Relaxed structures: Ag5CuSn2

The amount of Au in Ag5CuSn2 was varied, by putting it in place of one Ag atom (site 3 of 5) in cells of 32, 16 and 8 atoms. In each cell the atoms and the lattice relaxed.

Au substituting for Ag (site 3 of 5) in Ag5CuSn2 (Pm), 5% Au, relaxed in PBEsol:
32
Lattice="5.8967 4.6838 -5.0381 -5.8967 4.6838 5.0381 5.9724 -4.6838 5.0362" pbc="T T T"
Sn 5.844 4.684 -3.39
Sn 3.004 2.334 -1.644
Ag 5.901 2.342 -1.632
Ag 1.503 4.684 -0.837
Cu 4.433 4.684 -0.815
Ag 4.466 2.346 0.778
Ag 7.409 2.339 0.851
Ag 1.485 2.353 0.872
Ag 1.485 7.015 0.872
Ag 3.005 0 1.626
Ag 8.926 0 1.611
Ag 3.009 4.684 1.636
Sn 5.893 0 1.681
Sn -0.048 4.684 1.672
Sn 5.91 4.684 1.678
Sn 3.046 -2.341 3.398
Ag 5.947 -2.335 3.418
Ag 0.004 2.342 3.406
Sn 3.046 2.341 3.398
Ag 5.947 2.335 3.418
Sn -2.893 2.35 3.394
Ag 1.506 0 4.176
Cu 4.49 0 4.214
Au -4.394 4.684 4.195
Cu -1.454 4.684 4.226
Ag 1.512 4.684 4.193
Cu 4.479 4.684 4.213
Ag 4.494 -2.339 5.818
Ag -1.431 2.338 5.816
Ag 4.494 2.339 5.818
Ag 1.513 2.345 5.889
Ag 3.03 0 6.628

Au substituting for Ag (site 3 of 5) in Ag5CuSn2 (Pm), 10% Au, relaxed in PBEsol:
16
Lattice="0.0392 -4.6854 5.0579 -0.0392 -4.6854 -5.0579 5.907 -4.6854 0.001" pbc="T T T"
Sn 5.817 -9.371 -3.38
Sn 2.993 -7.044 -1.651
Ag 5.876 -11.692 -1.63
Ag 5.876 -7.049 -1.63
Ag 1.49 -4.685 -0.856
Au 1.473 -9.371 -0.846
Cu 4.389 -9.371 -0.812
Cu 4.452 -4.685 -0.823
Ag 4.44 -11.71 0.783
Ag 4.44 -7.032 0.783
Ag 1.472 -7.024 0.868
Ag 1.472 -2.346 0.868
Ag 2.99 -9.371 1.641
Ag 2.982 -4.685 1.598
Sn 5.877 -9.371 1.688
Sn 3.032 -7.012 3.407

Au substituting for Ag (site 3 of 5) in Ag5CuSn2 (Pm), 20% Au, relaxed in PBEsol:
8
Lattice="0 -4.7272 0 0.0353 0 5.0378 -5.8895 0 0.0036" pbc="T T T"
Ag -1.462 -2.364 0.793
Ag -4.424 -2.364 0.87
Ag -2.91 0 1.608
Sn -0.035 0 1.665
Sn -2.876 -2.364 3.404
Ag -0.001 -2.364 3.411
Au -4.372 0 4.182
Cu -1.449 0 4.23
